Computed properties of CuGeO2 (P4/nmm)

CuGeO2 was built from SnGeO2 (C2/m; itself made from SnO by substitution) by replacing Sn by Cu.

VASP relaxed the cell in rev-vdW-DF2, with PBE PAW potentials (O, Cu, Ge_d), a 520 eV cutoff, Gaussian smearing of 0.1 eV.

Computing times, on virtual CPUs of a shared server
Method | k-points | One run
rev-vdW-DF2 (VASP) | 10×10×4 | 3 min on 1 CPU
One run is the wall time to compute the 8-atom cell from scratch, at fixed geometry with those k-points, plus any analysis of its bands, orbitals and charges, which differs between methods.

A machine-learned potential finds that this structure, once disturbed, distorts and gains at least 52 meV per atom. The density of states is a broadened average over interpolated bands, and can be 20% or more from the value at the Fermi level itself.

Property | rev-vdW-DF2
Formation energy (eV/atom) | −0.878
Volume per atom (Å³) | 13.42
Density of states at E_F (states/eV per atom) | 0.27

It has no band gap in rev-vdW-DF2, and the states at the Fermi level are mainly Cu d and O p.

The crystal is tetragonal (P4/nmm). Its primitive cell in fractional coordinates:
a, b, c = 3.742, 3.742, 7.669 Å; α, β, γ = 90°, 90°, 90°
O 0.75 0.25 0.2858
O 0.25 0.75 0.7142
O 0.75 0.25 0.7142
O 0.25 0.75 0.2858
Ge 0.75 0.75 0.846
Ge 0.25 0.25 0.154
Cu 0.75 0.75 0.3388
Cu 0.25 0.25 0.6612